Relaxed structures: ZrNbSb

Films of ZrNbSb with (100) faces were cut to different thicknesses. Each has the bulk's composition, and bare surfaces. Indices refer to the conventional cell of the ordered crystal (Pnma). The in-plane lattice was held at the bulk's, and all atoms relaxed.

ZrNbSb (Pnma), relaxed in PBEsol:
{"group": "Pnma", "cell": {"a": 7.328, "b": 3.754, "c": 8.889}, "sites": [["Nb", "4c", 0.1247, 0.25, 0.4379], ["Sb", "4c", 0.2419, 0.25, 0.1377], ["Zr", "4c", 0.0573, 0.25, 0.8307]]}

The (100) surface of ZrNbSb (Pnma), 3.7 Å film, relaxed in r2SCAN:
6
Lattice="3.8083 0 0 0 8.9553 0 0 0 15.8307" pbc="T T F"
Zr 0.952 6.198 6.955
Sb 0.952 3.221 7.116
Nb 0.952 0.377 7.359
Nb 2.856 4.854 8.472
Sb 2.856 7.699 8.714
Zr 2.856 1.72 8.876

The (100) surface of ZrNbSb (Pnma), 3.7 Å film, relaxed in PBEsol:
6
Lattice="3.7535 0 0 0 8.8891 0 0 0 15.8307" pbc="T T F"
Zr 0.938 6.184 6.969
Sb 0.938 3.188 7.055
Nb 0.938 0.352 7.379
Nb 2.815 4.797 8.452
Sb 2.815 7.632 8.776
Zr 2.815 1.739 8.862

The (100) surface of ZrNbSb (Pnma), 7.3 Å film, relaxed in r2SCAN:
12
Lattice="3.8083 0 0 0 8.9553 0 0 0 19.499" pbc="T T F"
Zr 0.952 5.909 6.83
Nb 0.952 0.552 7.268
Sb 0.952 3.223 7.691
Sb 2.856 7.719 7.897
Nb 2.856 5.035 8.856
Zr 2.856 1.455 9.285
Zr 0.952 7.5 10.214
Nb 0.952 3.921 10.643
Sb 0.952 1.236 11.602
Sb 2.856 5.733 11.808
Nb 2.856 8.403 12.231
Zr 2.856 3.047 12.669

The (100) surface of ZrNbSb (Pnma), 7.3 Å film, relaxed in PBEsol:
12
Lattice="3.7535 0 0 0 8.8891 0 0 0 19.499" pbc="T T F"
Zr 0.938 5.903 6.846
Nb 0.938 0.551 7.245
Sb 0.938 3.21 7.679
Sb 2.815 7.678 7.959
Nb 2.815 5.006 8.871
Zr 2.815 1.47 9.269
Zr 0.938 7.42 10.23
Nb 0.938 3.883 10.628
Sb 0.938 1.211 11.54
Sb 2.815 5.679 11.82
Nb 2.815 8.338 12.254
Zr 2.815 2.987 12.653

The (100) surface of ZrNbSb (Pnma), 11.0 Å film, relaxed in r2SCAN:
18
Lattice="3.8083 0 0 0 8.9553 0 0 0 23.1672" pbc="T T F"
Zr 0.952 6.01 6.782
Nb 0.952 0.528 7.247
Sb 0.952 3.24 7.614
Sb 2.856 7.744 8.002
Nb 2.856 5.027 8.801
Zr 2.856 1.518 9.262
Zr 0.952 7.448 10.239
Nb 0.952 3.925 10.616
Sb 0.952 1.221 11.524
Sb 2.856 5.699 11.643
Nb 2.856 8.403 12.551
Zr 2.856 2.97 12.928
Zr 0.952 5.996 13.905
Nb 0.952 0.55 14.366
Sb 0.952 3.266 15.166
Sb 2.856 7.717 15.553
Nb 2.856 5.006 15.92
Zr 2.856 1.533 16.386

The (100) surface of ZrNbSb (Pnma), 11.0 Å film, relaxed in PBEsol:
18
Lattice="3.7535 0 0 0 8.8891 0 0 0 23.1672" pbc="T T F"
Zr 0.938 5.991 6.812
Nb 0.938 0.529 7.255
Sb 0.938 3.222 7.62
Sb 2.815 7.697 8.054
Nb 2.815 4.997 8.82
Zr 2.815 1.528 9.274
Zr 0.938 7.368 10.25
Nb 0.938 3.871 10.601
Sb 0.938 1.188 11.515
Sb 2.815 5.632 11.652
Nb 2.815 8.315 12.566
Zr 2.815 2.924 12.917
Zr 0.938 5.972 13.893
Nb 0.938 0.552 14.348
Sb 0.938 3.253 15.114
Sb 2.815 7.667 15.547
Nb 2.815 4.974 15.912
Zr 2.815 1.546 16.355

The (100) surface of ZrNbSb (Pnma), 14.7 Å film, relaxed in r2SCAN:
24
Lattice="3.8083 0 0 0 8.9553 0 0 0 26.8355" pbc="T T F"
Zr 0.952 5.973 6.765
Nb 0.952 0.516 7.236
Sb 0.952 3.218 7.629
Sb 2.856 7.72 7.953
Nb 2.856 5.015 8.797
Zr 2.856 1.493 9.257
Zr 0.952 7.428 10.18
Nb 0.952 3.919 10.621
Sb 0.952 1.23 11.515
Sb 2.856 5.699 11.647
Nb 2.856 8.409 12.487
Zr 2.856 2.966 12.955
Zr 0.952 5.989 13.88
Nb 0.952 0.546 14.348
Sb 0.952 3.256 15.189
Sb 2.856 7.725 15.321
Nb 2.856 5.036 16.215
Zr 2.856 1.527 16.655
Zr 0.952 7.462 17.579
Nb 0.952 3.941 18.038
Sb 0.952 1.235 18.882
Sb 2.856 5.737 19.206
Nb 2.856 8.439 19.6
Zr 2.856 2.983 20.071

The (100) surface of ZrNbSb (Pnma), 14.7 Å film, relaxed in PBEsol:
24
Lattice="3.7535 0 0 0 8.8891 0 0 0 26.8355" pbc="T T F"
Zr 0.938 5.972 6.805
Nb 0.938 0.531 7.257
Sb 0.938 3.216 7.639
Sb 2.815 7.688 8.025
Nb 2.815 4.994 8.824
Zr 2.815 1.521 9.281
Zr 0.938 7.369 10.216
Nb 0.938 3.877 10.613
Sb 0.938 1.215 11.521
Sb 2.815 5.641 11.659
Nb 2.815 8.333 12.499
Zr 2.815 2.933 12.969
Zr 0.938 5.956 13.866
Nb 0.938 0.556 14.337
Sb 0.938 3.249 15.177
Sb 2.815 7.674 15.315
Nb 2.815 5.013 16.223
Zr 2.815 1.52 16.619
Zr 0.938 7.368 17.554
Nb 0.938 3.895 18.012
Sb 0.938 1.201 18.811
Sb 2.815 5.673 19.197
Nb 2.815 8.359 19.579
Zr 2.815 2.917 20.031
